Relaxed structures: Y2O3

One point defect at a time was put into strained Y2O3: O vacancy (4-fold site); Y vacancy; H interstitial. The perfect cell has 30 atoms. Its lattice was held, and the atoms relaxed.

Y2O3 (P-3m1), under +1% of biaxial strain in the (0001) plane, relaxed in PBE (VASP):
{"group": "P-3m1", "cell": {"a": 3.705, "c": 5.838}, "sites": [["O", "1a", 0, 0, 0], ["O", "2d", "1/3", "2/3", 0.3524], ["Y", "2d", "1/3", "2/3", 0.7498]]}

A neutral O vacancy (4-fold site) in Y2O3 (P-3m1), under +1% of biaxial strain in the (0001) plane, 30-atom cell, relaxed in PBE (VASP):
{"group": "P31m", "cell": {"a": 6.417, "c": 11.675}, "sites": [["O", "1a", 0, 0, 0.3258], ["O", "2b", "1/3", "2/3", 0.3226], ["O", "2b", "1/3", "2/3", 0.824], ["O", "3c", 0, 0.3271, 0.9991], ["O", "3c", 0, 0.3425, 0.5013], ["O", "3c", 0, 0.6659, 0.1757], ["O", "3c", 0, 0.673, 0.6792], ["Y", "1a", 0, 0, 0.1229], ["Y", "1a", 0, 0, 0.6215], ["Y", "2b", "1/3", "2/3", 0.1245], ["Y", "2b", "1/3", "2/3", 0.6265], ["Y", "3c", 0, 0.6649, 0.3744], ["Y", "3c", 0, 0.6678, 0.874]]}

A neutral Y vacancy in Y2O3 (P-3m1), under +1% of biaxial strain in the (0001) plane, 30-atom cell, spin-polarized, relaxed in PBE (VASP):
{"group": "P31m", "cell": {"a": 6.417, "c": 11.675}, "sites": [["O", "1a", 0, 0, 0.3256], ["O", "1a", 0, 0, 0.8521], ["O", "2b", "1/3", "2/3", 0.319], ["O", "2b", "1/3", "2/3", 0.8262], ["O", "3c", 0, 0.3473, 0.0023], ["O", "3c", 0, 0.3742, 0.4903], ["O", "3c", 0, 0.6545, 0.681], ["O", "3c", 0, 0.6711, 0.1748], ["Y", "1a", 0, 0, 0.123], ["Y", "2b", "1/3", "2/3", 0.1241], ["Y", "2b", "1/3", "2/3", 0.6214], ["Y", "3c", 0, 0.663, 0.8724], ["Y", "3c", 0, 0.6691, 0.3766]]}

A neutral H interstitial in Y2O3 (P-3m1), under +1% of biaxial strain in the (0001) plane, 30-atom cell, relaxed in PBE (VASP):
31
Lattice="0 -6.4166 0 -5.5569 3.2083 0 0 0 -11.6751" pbc="T T T"
O -2.071 -3.005 -11.633
O -3.486 0.204 -11.633
H 0 -6.084 -11.154
O 0 -4.501 -10.534
Y -2.047 -5.224 -10.041
Y 0 -2.213 -10.018
Y -3.51 -2.016 -10.041
O -3.841 -4.131 -9.485
O -1.716 -0.923 -9.485
O -1.701 -5.149 -7.814
O 0 -2.245 -7.773
O -3.856 -1.941 -7.814
Y -3.705 -4.18 -7.209
Y -1.852 -0.972 -7.209
Y 0 -4.204 -6.824
O -2.1 -2.98 -5.784
O 0 -0.18 -5.786
O -3.457 0.228 -5.784
O 0 -4.197 -4.429
Y -3.652 -2.11 -4.286
Y 0 -1.993 -4.302
Y -1.905 1.098 -4.286
O -3.686 -4.215 -3.628
O -1.871 -1.007 -3.628
O -1.684 -5.232 -1.991
O 0 -2.192 -2.048
O -3.873 -2.024 -1.991
Y -3.651 -4.246 -1.387
Y -1.906 -1.038 -1.387
Y 0 -4.126 -1.148
O 0 -0.478 -0.049
